Relaxed structures: WFe2Al

In WFe2Al, every Fe atom was replaced by Mn, Ru or Os. Each began in the structure of WFe2Al, and the atoms and the lattice relaxed within its symmetry.

WMn2Al (Fm-3m), spin-polarized, relaxed in r2SCAN (VASP) (doubtful):
{"group": "Fm-3m", "cell": {"a": 6.097}, "sites": [["Al", "4a", 0, 0, 0], ["Mn", "8c", 0.25, 0.25, 0.25], ["W", "4b", 0, 0, 0.5]]}

WOs2Al (Fm-3m), relaxed in PBEsol (VASP):
{"group": "Fm-3m", "cell": {"a": 6.114}, "sites": [["Al", "4a", 0, 0, 0], ["Os", "8c", 0.25, 0.25, 0.25], ["W", "4b", 0, 0, 0.5]]}

WOs2Al (Fm-3m), relaxed in r2SCAN (VASP):
{"group": "Fm-3m", "cell": {"a": 6.118}, "sites": [["Al", "4a", 0, 0, 0], ["Os", "8c", 0.25, 0.25, 0.25], ["W", "4b", 0, 0, 0.5]]}

WRu2Al (Fm-3m), held on the lattice of WFe2Al, relaxed in PBE (Quantum ESPRESSO):
{"group": "Fm-3m", "cell": {"a": 5.851}, "sites": [["Al", "4a", 0, 0, 0], ["Ru", "8c", 0.25, 0.25, 0.25], ["W", "4b", 0, 0, 0.5]]}
